Relaxed structures: YCo2Si2

The amount of Fe in YCo2Si2 was varied, by putting it in place of one Co atom in cells of 25 and 10 atoms. In each cell the atoms and the lattice relaxed.

YCo2Si2 (I4/mmm), relaxed in vdW-DF3-opt2 (Quantum ESPRESSO):
{"group": "I4/mmm", "cell": {"a": 3.853, "c": 9.709}, "sites": [["Co", "4d", 0, 0.5, 0.25], ["Si", "4e", 0, 0, 0.3713], ["Y", "2a", 0, 0, 0]]}

YCo2Si2 (I4/mmm), relaxed in r2SCAN+rVV10 (our DFT code):
{"group": "I4/mmm", "cell": {"a": 3.844, "c": 9.696}, "sites": [["Co", "4d", 0, 0.5, 0.25], ["Si", "4e", 0, 0, 0.3706], ["Y", "2a", 0, 0, 0]]}

YCo2Si2 (I4/mmm), relaxed in HSE06 (our DFT code):
{"group": "I4/mmm", "cell": {"a": 3.844, "c": 9.651}, "sites": [["Co", "4d", 0, 0.5, 0.25], ["Si", "4e", 0, 0, 0.3688], ["Y", "2a", 0, 0, 0]]}

YCo2Si2 (I4/mmm), relaxed in HISS (our DFT code):
{"group": "I4/mmm", "cell": {"a": 3.844, "c": 9.543}, "sites": [["Co", "4d", 0, 0.5, 0.25], ["Si", "4e", 0, 0, 0.3675], ["Y", "2a", 0, 0, 0]]}

Fe substituting for Co in YCo2Si2 (I4/mmm), 10% Fe, relaxed in r2SCAN (our DFT code):
{"group": "I-4", "cell": {"a": 8.634, "c": 9.698}, "sites": [["Co", "2b", 0, 0, 0.5], ["Co", "8g", 0.1003, 0.7005, 0.4998], ["Co", "8g", 0.1007, 0.6982, 0.0001], ["Fe", "2a", 0, 0, 0], ["Si", "4f", 0, 0.5, 0.1201], ["Si", "8g", 0.0994, 0.199, 0.881], ["Si", "8g", 0.0996, 0.2001, 0.6204], ["Y", "2d", 0, 0.5, 0.75], ["Y", "8g", 0.1, 0.1997, 0.2494]]}

Fe substituting for Co in YCo2Si2 (I4/mmm), 10% Fe, relaxed in PBEsol (our DFT code):
{"group": "I-4", "cell": {"a": 8.584, "c": 9.656}, "sites": [["Co", "2b", 0, 0, 0.5], ["Co", "8g", 0.1002, 0.7004, 0.4997], ["Co", "8g", 0.1006, 0.6986, 0.0002], ["Fe", "2a", 0, 0, 0], ["Si", "4f", 0, 0.5, 0.121], ["Si", "8g", 0.0995, 0.1994, 0.8798], ["Si", "8g", 0.0996, 0.2001, 0.6213], ["Y", "2d", 0, 0.5, 0.75], ["Y", "8g", 0.1, 0.1997, 0.2495]]}

Fe substituting for Co in YCo2Si2 (I4/mmm), 10% Fe, relaxed in r2SCAN+rVV10 (our DFT code):
{"group": "I-4", "cell": {"a": 8.618, "c": 9.663}, "sites": [["Co", "2b", 0, 0, 0.5], ["Co", "8g", 0.1003, 0.7005, 0.4998], ["Co", "8g", 0.1007, 0.6982, 0.0001], ["Fe", "2a", 0, 0, 0], ["Si", "4f", 0, 0.5, 0.1203], ["Si", "8g", 0.0994, 0.1991, 0.8808], ["Si", "8g", 0.0996, 0.2001, 0.6205], ["Y", "2d", 0, 0.5, 0.75], ["Y", "8g", 0.1, 0.1997, 0.2494]]}

Fe substituting for Co in YCo2Si2 (I4/mmm), 10% Fe, relaxed in HSE06 (our DFT code):
{"group": "I-4", "cell": {"a": 8.629, "c": 9.595}, "sites": [["Co", "2b", 0, 0, 0.5], ["Co", "8g", 0.1004, 0.7006, 0.5], ["Co", "8g", 0.1008, 0.6976, 0.0001], ["Fe", "2a", 0, 0, 0], ["Si", "4f", 0, 0.5, 0.1183], ["Si", "8g", 0.0991, 0.1983, 0.8833], ["Si", "8g", 0.0996, 0.2001, 0.6186], ["Y", "2d", 0, 0.5, 0.75], ["Y", "8g", 0.1, 0.1995, 0.2488]]}

Fe substituting for Co in YCo2Si2 (I4/mmm), 10% Fe, relaxed in HISS (our DFT code):
{"group": "I-4", "cell": {"a": 8.628, "c": 9.486}, "sites": [["Co", "2b", 0, 0, 0.5], ["Co", "8g", 0.1004, 0.7005, 0.5], ["Co", "8g", 0.1008, 0.6975, 0.0001], ["Fe", "2a", 0, 0, 0], ["Si", "4f", 0, 0.5, 0.1169], ["Si", "8g", 0.099, 0.1981, 0.8847], ["Si", "8g", 0.0996, 0.2001, 0.6171], ["Y", "2d", 0, 0.5, 0.75], ["Y", "8g", 0.1, 0.1993, 0.2486]]}

Fe substituting for Co in YCo2Si2 (I4/mmm), 25% Fe, relaxed in r2SCAN (our DFT code):
10
Lattice="-3.8791 -3.8791 0 3.8803 -3.8803 0 -1.9401 1.9401 4.8177" pbc="T T T"
Y 0.004 -3.876 0
Y -0.003 -0.003 0
Si -1.924 -5.819 1.267
Si -1.954 -1.94 1.267
Co -1.939 -3.879 2.409
Fe -3.879 -1.939 2.409
Co 0 -1.94 2.409
Co -1.94 0 2.409
Si -3.879 -3.864 3.55
Si 0 -3.895 3.55

Fe substituting for Co in YCo2Si2 (I4/mmm), 25% Fe, relaxed in PBEsol (our DFT code):
10
Lattice="-3.855 -3.855 0 3.8566 -3.8566 0 -1.9283 1.9283 4.7989" pbc="T T T"
Y 0.004 -3.852 0
Y -0.003 -0.003 0
Si -1.915 -5.783 1.251
Si -1.939 -1.928 1.251
Co -1.927 -3.855 2.399
Fe -3.855 -1.927 2.399
Co 0 -1.928 2.399
Co -1.928 0 2.399
Si 0.001 -3.867 3.548
Si -3.855 -3.843 3.548

Fe substituting for Co in YCo2Si2 (I4/mmm), 25% Fe, relaxed in vdW-DF3-opt2 (Quantum ESPRESSO):
10
Lattice="-3.8767 -3.8767 0 3.8784 -3.8784 0 -1.9392 1.9392 4.8138" pbc="T T T"
Y 0.005 -3.874 0
Y -0.004 -0.004 0
Si -1.925 -5.816 1.255
Si -1.951 -1.939 1.255
Co -1.938 -3.877 2.407
Fe -3.877 -1.938 2.407
Co 0 -1.939 2.407
Co -1.939 0 2.407
Si -3.877 -3.864 3.559
Si 0.001 -3.89 3.559

Fe substituting for Co in YCo2Si2 (I4/mmm), 25% Fe, relaxed in r2SCAN+rVV10 (our DFT code):
10
Lattice="-3.8715 -3.8715 0 3.8721 -3.8721 0 -1.9361 1.9361 4.801" pbc="T T T"
Y 0.004 -3.868 0
Y -0.004 -0.004 0
Si -1.921 -5.808 1.26
Si -1.95 -1.936 1.26
Co -1.936 -3.872 2.401
Fe -3.872 -1.936 2.401
Co 0 -1.936 2.401
Co -1.936 0 2.401
Si -3.872 -3.857 3.541
Si 0 -3.886 3.541

Fe substituting for Co in YCo2Si2 (I4/mmm), 25% Fe, relaxed in HSE06 (our DFT code):
10
Lattice="-3.8805 -3.8805 0 3.8798 -3.8798 0 -1.9399 1.9399 4.7593" pbc="T T T"
Y 0.001 -3.878 0
Y -0.002 -0.002 0
Si -1.919 -5.821 1.275
Si -1.962 -1.94 1.275
Co -1.94 -3.88 2.38
Fe -3.88 -1.94 2.38
Co 0 -1.94 2.38
Co -1.94 0 2.38
Si -3.881 -3.859 3.484
Si 0 -3.902 3.484

Fe substituting for Co in YCo2Si2 (I4/mmm), 25% Fe, relaxed in HISS (our DFT code):
10
Lattice="-3.8803 -3.8803 0 3.8791 -3.8791 0 -1.9396 1.9396 4.7064" pbc="T T T"
Y -0.001 -3.88 0
Y 0 0 0
Si -1.918 -5.821 1.277
Si -1.963 -1.939 1.277
Co -1.94 -3.88 2.353
Fe -3.88 -1.94 2.353
Co 0 -1.94 2.353
Co -1.94 0 2.353
Si -3.882 -3.857 3.43
Si 0.001 -3.903 3.43
